Relaxed structures: BiIn3O6

One point defect at a time was put into BiIn3O6: In vacancy (site 1 of 3); In vacancy (site 3 of 3). The perfect cell has 30 atoms. Its lattice was held, and the atoms relaxed.

A neutral In vacancy (site 1 of 3) in BiIn3O6 (R3), 30-atom cell, spin-polarized, relaxed in PBEsol (VASP):
29
Lattice="3.9116 2.9444 -2.8267 -3.9116 -2.9444 -2.8267 -8.8602 11.7706 0" pbc="T T T"
O -0.998 3.756 -4.78
O -6.875 11.75 -4.505
O -6.592 5.823 -4.408
O -6.853 8.914 -3.798
O -0.947 0.768 -3.726
O -1.312 6.664 -3.734
O -9.344 7.039 -3.655
O -3.172 -0.907 -3.535
O -3.531 4.994 -3.523
In -2.967 1.227 -2.827
Bi 1.076 1.284 -2.827
In -1.438 4.624 -2.827
In -5.552 4.662 -2.827
Bi -7.355 7.057 -2.827
In -3.414 7.249 -2.827
In -9.855 10.379 -2.827
In -5.869 10.511 -2.827
O -5.339 6.766 -2.151
O 0.558 4.927 -1.998
O -5.644 12.677 -2.038
O -7.527 5.12 -1.921
O -7.967 10.928 -1.937
O -2.145 2.892 -1.703
O -1.927 0.03 -1.219
O -2.275 5.939 -1.223
O -7.999 8.051 -1.027
In -1.27 1.687 0
Bi -3.233 4.295 0
In -7.446 9.891 0

A neutral In vacancy (site 3 of 3) in BiIn3O6 (R3), 30-atom cell, relaxed in PBEsol (VASP):
29
Lattice="3.9116 2.9444 -2.8267 -3.9116 -2.9444 -2.8267 -8.8602 11.7706 0" pbc="T T T"
O -3.555 2.139 -4.695
O -6.438 5.855 -4.501
O -6.797 11.747 -4.49
O -6.484 8.91 -4.073
O -3.023 -0.8 -3.771
O -3.569 5.067 -3.699
O -1.245 6.817 -3.634
O -3.88 10.871 -3.463
O -0.854 0.833 -3.449
In -2.964 1.223 -2.827
Bi 1.049 1.32 -2.827
In -5.494 4.585 -2.827
In -1.48 4.68 -2.827
Bi -7.467 7.207 -2.827
In -3.351 7.166 -2.827
In -9.954 10.51 -2.827
In -5.864 10.504 -2.827
O -4.941 1.095 -1.96
O -7.607 4.975 -1.998
O -5.291 6.718 -1.982
O -7.951 10.879 -1.997
O -5.649 12.611 -1.993
O -2.355 3.042 -1.825
O -2.162 -0.151 -1.259
O -2.451 5.908 -1.147
O -5.604 9.573 -0.944
Bi -3.005 3.992 0
In -5.652 7.509 0
In -7.573 10.06 0
